Relaxed structures: LaGaO3

Films of LaGaO3 with (11-20) faces were cut to different thicknesses. Each has the bulk's composition, and bare surfaces. The in-plane lattice was held at the bulk's, and all atoms relaxed.

The (11-20) surface of LaGaO3 (R-3c), 5.5 Å film, relaxed in PBEsol (VASP):
20
Lattice="5.455 -0.0001 0 -0.1431 7.7637 0 0 0 18.1606" pbc="T T F"
O 1.039 0.001 6.743
O 4.345 3.881 6.743
La -0.036 1.941 7.623
La -0.107 5.823 7.635
Ga 2.519 0.001 7.876
O 2.692 1.941 7.911
Ga 2.864 3.881 7.876
O 2.62 5.823 7.875
O 1.04 3.883 8.543
O 4.2 7.763 8.543
O 3.767 3.883 9.617
O 1.473 7.763 9.617
O -0.036 1.941 10.25
Ga 5.247 0 10.285
Ga 0.137 3.881 10.285
O -0.107 5.823 10.286
La 2.692 1.941 10.538
La 2.62 5.823 10.525
O 3.766 0.001 11.418
O 1.617 3.881 11.418

The (11-20) surface of LaGaO3 (R-3c), 8.3 Å film, relaxed in PBEsol (VASP):
30
Lattice="5.455 -0.0001 0 -0.1431 7.7637 0 0 0 20.9237" pbc="T T F"
O 0.966 0.019 6.739
O 4.418 3.863 6.739
La -0.036 1.941 7.702
La -0.107 5.823 7.66
O 2.62 5.823 7.676
O 2.692 1.941 7.821
Ga 2.846 3.892 7.776
Ga 2.394 7.753 7.776
O 1.069 3.92 8.686
O 4.172 7.726 8.686
O 3.753 3.925 9.478
O 1.488 7.72 9.478
O -0.036 1.941 10.369
Ga 0 0 10.462
La 2.692 1.941 10.457
Ga -0.072 3.882 10.462
La 2.62 5.823 10.467
O -0.107 5.823 10.555
O 3.824 0.043 11.445
O 1.559 3.838 11.445
O 1.14 0.038 12.238
O 4.243 3.844 12.238
Ga 2.918 0.01 13.148
Ga 2.465 3.872 13.148
O 2.62 5.823 13.102
O 2.692 1.941 13.248
La -0.107 5.823 13.222
La -0.036 1.941 13.264
O 0.894 3.901 14.184
O 4.346 7.745 14.184

The (11-20) surface of LaGaO3 (R-3c), 11.1 Å film, relaxed in PBEsol (VASP):
40
Lattice="5.455 -0.0001 0 -0.1431 7.7637 0 0 0 23.6869" pbc="T T F"
O 0.953 0.031 6.741
O 4.43 3.85 6.741
O 2.62 5.823 7.606
La -0.036 1.941 7.71
La -0.107 5.823 7.651
Ga 2.858 3.907 7.78
Ga 2.382 7.739 7.78
O 2.692 1.941 7.853
O 1.085 3.953 8.713
O 4.155 7.692 8.713
O 3.762 3.967 9.472
O 1.479 7.678 9.472
O -0.036 1.941 10.266
La 2.692 1.941 10.428
Ga 5.421 0.006 10.459
Ga -0.037 3.876 10.459
La 2.62 5.823 10.494
O -0.107 5.823 10.615
O 3.794 0.1 11.529
O 1.59 3.782 11.529
O 1.066 0.1 12.158
O 4.317 3.782 12.158
O 2.62 5.823 13.072
Ga 2.693 0.006 13.228
Ga 2.69 3.875 13.228
La -0.107 5.823 13.193
La -0.036 1.941 13.259
O 2.692 1.941 13.421
O 1.034 3.968 14.215
O 4.206 7.678 14.215
O 3.813 3.953 14.974
O 1.427 7.692 14.974
O -0.036 1.941 15.834
Ga 0.13 3.907 15.907
Ga 5.11 7.738 15.907
La 2.692 1.941 15.977
La 2.62 5.823 16.036
O -0.107 5.823 16.081
O 3.681 0.031 16.945
O 1.703 3.85 16.945
